Computed properties of Hf5ZrN6O3 (Cm)

This crystal was derived from Hf2N2O (Cm) by replacing 16.7% of the Hf by Zr in an ordered pattern.

How was it computed?
VASP relaxed the cell in PBEsol, with PBE PAW potentials (N, O, Zr_sv, Hf_pv), a 520 eV cutoff, Gaussian smearing of 0.02 eV. That geometry also served for the hybrid HSE06@PBE (GPAW).

Computing times, on virtual CPUs of a shared server
Method | k-points | One run
PBEsol (VASP) | 8×8×3 | not given
r2SCAN (VASP) | 8×8×3 | not given
HSE06@PBE (GPAW) | 4×4×2 | 13 min on 6 CPUs
One run is the wall time to compute the 15-atom cell from scratch, at fixed geometry with those k-points, plus any analysis of its bands, orbitals and charges, which differs between methods.

The HSE06@PBE k-mesh misses a band edge, which was reached by a step of 0.13 eV along the PBEsol bands.

Where are the atoms?
data_Hf5ZrN6O3
_symmetry_space_group_name_H-M 'Cm'
_symmetry_Int_Tables_number 8
_cell_length_a 13.477
_cell_length_b 3.249
_cell_length_c 8.128
_cell_angle_alpha 90
_cell_angle_beta 99.87
_cell_angle_gamma 90
loop_
_atom_site_label
_atom_site_fract_x
_atom_site_fract_y
_atom_site_fract_z
N1 0.4664 0 0.3574
N2 0.829 0 0.0329
N3 0.8781 0 0.7082
N4 0.207 0 0.6181
N5 0.1255 0 0.2734
N6 0.1728 0 0.9625
O1 0.7866 0 0.3762
O2 0.5376 0 0.6647
O3 0.5017 0 0.9875
Zr1 0.967 0 0.2026
Hf1 0.3602 0 0.5261
Hf2 0.3049 0 0.8661
Hf3 0.6928 0 0.1302
Hf4 0.6357 0 0.4794
Hf5 0.0346 0 0.8146

What is known of its stability?
At 0 K, the machine-learned potential MACE-MPA-0+D3(BJ) finds no imaginary vibration in a supercell of 30 atoms.

What does the calculation predict?
Band gap (eV): PBEsol gives 1.88, HSE06@PBE gives 3.17
Formation energy (eV/atom): PBEsol gives −2.293
Volume per atom (Å³): PBEsol gives 11.69

In PBEsol the gap is indirect; the valence edge is mainly N p.